Relaxed structures: HfTiGa4Al6

In HfTiGa4Al6, every Ga atom was replaced by Zn, In, Sn or Tl. Each began in the structure of HfTiGa4Al6, and the atoms and the lattice relaxed within its symmetry.

HfTiZn4Al6 (I-42m), unstable to distortion according to a learned potential, relaxed in PBEsol:
{"group": "I-42m", "cell": {"a": 5.511, "c": 13.06}, "sites": [["Al", "4c", 0, 0.5, 0], ["Al", "8i", 0.2481, 0.2481, 0.8376], ["Hf", "2b", 0, 0, 0.5], ["Ti", "2a", 0, 0, 0], ["Zn", "8i", 0.2462, 0.2462, 0.1452]]}

HfTiZn4Al6 (I-42m), unstable to distortion according to a learned potential, relaxed in r2SCAN+D3(BJ)-ATM:
{"group": "I-42m", "cell": {"a": 5.521, "c": 13.019}, "sites": [["Al", "4c", 0, 0.5, 0], ["Al", "8i", 0.2476, 0.2476, 0.8385], ["Hf", "2b", 0, 0, 0.5], ["Ti", "2a", 0, 0, 0], ["Zn", "8i", 0.2465, 0.2465, 0.146]]}

HfTiZn4Al6 (I-42m), unstable to distortion according to a learned potential, relaxed in HSE06:
{"group": "I-42m", "cell": {"a": 5.586, "c": 13.152}, "sites": [["Al", "4c", 0, 0.5, 0], ["Al", "8i", 0.2472, 0.2472, 0.8424], ["Hf", "2b", 0, 0, 0.5], ["Ti", "2a", 0, 0, 0], ["Zn", "8i", 0.2467, 0.2467, 0.1477]]}

HfTiIn4Al6 (I-42m), relaxed in PBEsol:
{"group": "I-42m", "cell": {"a": 5.775, "c": 13.996}, "sites": [["Al", "4c", 0, 0.5, 0], ["Al", "8i", 0.2457, 0.2457, 0.8603], ["Hf", "2b", 0, 0, 0.5], ["In", "8i", 0.2495, 0.2495, 0.662], ["Ti", "2a", 0, 0, 0]]}

HfTiIn4Al6 (I-42m), relaxed in r2SCAN+D3(BJ)-ATM:
{"group": "I-42m", "cell": {"a": 5.789, "c": 13.945}, "sites": [["Al", "4c", 0, 0.5, 0], ["Al", "8i", 0.2459, 0.2459, 0.8606], ["Hf", "2b", 0, 0, 0.5], ["In", "8i", 0.25, 0.25, 0.6622], ["Ti", "2a", 0, 0, 0]]}

HfTiIn4Al6 (I-42m), relaxed in HSE06:
{"group": "I-42m", "cell": {"a": 5.83, "c": 14.0}, "sites": [["Al", "4c", 0, 0.5, 0], ["Al", "8i", 0.2449, 0.2449, 0.8615], ["Hf", "2b", 0, 0, 0.5], ["In", "8i", 0.2491, 0.2491, 0.6629], ["Ti", "2a", 0, 0, 0]]}

HfTiSn4Al6 (I-42m), relaxed in PBEsol:
{"group": "I-42m", "cell": {"a": 5.741, "c": 14.204}, "sites": [["Al", "4c", 0, 0.5, 0], ["Al", "8i", 0.2461, 0.2461, 0.8576], ["Hf", "2b", 0, 0, 0.5], ["Sn", "8i", 0.2496, 0.2496, 0.1618], ["Ti", "2a", 0, 0, 0]]}

HfTiSn4Al6 (I-42m), relaxed in r2SCAN+D3(BJ)-ATM:
{"group": "I-42m", "cell": {"a": 5.745, "c": 14.169}, "sites": [["Al", "4c", 0, 0.5, 0], ["Al", "8i", 0.2464, 0.2464, 0.8572], ["Hf", "2b", 0, 0, 0.5], ["Sn", "8i", 0.2491, 0.2491, 0.1613], ["Ti", "2a", 0, 0, 0]]}

HfTiSn4Al6 (I-42m), relaxed in HSE06:
{"group": "I-42m", "cell": {"a": 5.765, "c": 14.247}, "sites": [["Al", "4c", 0, 0.5, 0], ["Al", "8i", 0.2459, 0.2459, 0.8569], ["Hf", "2b", 0, 0, 0.5], ["Sn", "8i", 0.2497, 0.2497, 0.1616], ["Ti", "2a", 0, 0, 0]]}

HfTiTl4Al6 (I-42m), relaxed in PBEsol:
{"group": "I-42m", "cell": {"a": 5.901, "c": 13.944}, "sites": [["Al", "4c", 0, 0.5, 0], ["Al", "8i", 0.2439, 0.2439, 0.8648], ["Hf", "2b", 0, 0, 0.5], ["Ti", "2a", 0, 0, 0], ["Tl", "8i", 0.2482, 0.2482, 0.6667]]}

HfTiTl4Al6 (I-42m), relaxed in r2SCAN+D3(BJ)-ATM:
{"group": "I-42m", "cell": {"a": 5.947, "c": 13.822}, "sites": [["Al", "4c", 0, 0.5, 0], ["Al", "8i", 0.2442, 0.2442, 0.8656], ["Hf", "2b", 0, 0, 0.5], ["Ti", "2a", 0, 0, 0], ["Tl", "8i", 0.2489, 0.2489, 0.667]]}

HfTiTl4Al6 (I-42m), relaxed in HSE06:
{"group": "I-42m", "cell": {"a": 5.991, "c": 13.865}, "sites": [["Al", "4c", 0, 0.5, 0], ["Al", "8i", 0.2426, 0.2426, 0.8665], ["Hf", "2b", 0, 0, 0.5], ["Ti", "2a", 0, 0, 0], ["Tl", "8i", 0.2471, 0.2471, 0.6679]]}

HfTiSn4Al6 (I-42m), held on the lattice of HfTiGa4Al6, relaxed in r2SCAN:
{"group": "I-42m", "cell": {"a": 5.629, "c": 13.054}, "sites": [["Al", "4c", 0, 0.5, 0], ["Al", "8i", 0.2464, 0.2464, 0.8577], ["Hf", "2b", 0, 0, 0.5], ["Sn", "8i", 0.2478, 0.2478, 0.1604], ["Ti", "2a", 0, 0, 0]]}

HfTiSn4Al6 (I-42m), held on the lattice of HfTiGa4Al6, relaxed in PBEsol:
{"group": "I-42m", "cell": {"a": 5.579, "c": 13.119}, "sites": [["Al", "4c", 0, 0.5, 0], ["Al", "8i", 0.2463, 0.2463, 0.8574], ["Hf", "2b", 0, 0, 0.5], ["Sn", "8i", 0.2483, 0.2483, 0.1611], ["Ti", "2a", 0, 0, 0]]}

HfTiSn4Al6 (I-42m), held on the lattice of HfTiGa4Al6, relaxed in r2SCAN+D3(BJ)-ATM:
{"group": "I-42m", "cell": {"a": 5.591, "c": 13.04}, "sites": [["Al", "4c", 0, 0.5, 0], ["Al", "8i", 0.2464, 0.2464, 0.8575], ["Hf", "2b", 0, 0, 0.5], ["Sn", "8i", 0.2479, 0.2479, 0.1607], ["Ti", "2a", 0, 0, 0]]}

HfTiSn4Al6 (I-42m), held on the lattice of HfTiGa4Al6, relaxed in HSE06:
{"group": "I-42m", "cell": {"a": 5.671, "c": 13.027}, "sites": [["Al", "4c", 0, 0.5, 0], ["Al", "8i", 0.2461, 0.2461, 0.8576], ["Hf", "2b", 0, 0, 0.5], ["Sn", "8i", 0.2478, 0.2478, 0.1602], ["Ti", "2a", 0, 0, 0]]}
